Relaxed structures: GaBSb2

In GaBSb2 at 4 GPa, every Sb atom was replaced by As or Bi. Each began in the structure of GaBSb2, and the atoms and the lattice relaxed at 4 GPa within its symmetry.

GaBSb2 (P-4m2), at 4 GPa, relaxed in PBE (VASP):
{"group": "P-4m2", "cell": {"a": 3.946, "c": 5.776}, "sites": [["B", "1c", 0.5, 0.5, 0.5], ["Ga", "1a", 0, 0, 0], ["Sb", "2g", 0, 0.5, 0.7151]]}

GaBAs2 (P-4m2), at 4 GPa, relaxed in PBE (VASP):
{"group": "P-4m2", "cell": {"a": 3.639, "c": 5.354}, "sites": [["As", "2g", 0, 0.5, 0.7117], ["B", "1c", 0.5, 0.5, 0.5], ["Ga", "1a", 0, 0, 0]]}

GaBBi2 (P-4m2), at 4 GPa, relaxed in PBE (VASP):
{"group": "P-4m2", "cell": {"a": 4.093, "c": 6.015}, "sites": [["B", "1c", 0.5, 0.5, 0.5], ["Bi", "2g", 0, 0.5, 0.716], ["Ga", "1a", 0, 0, 0]]}
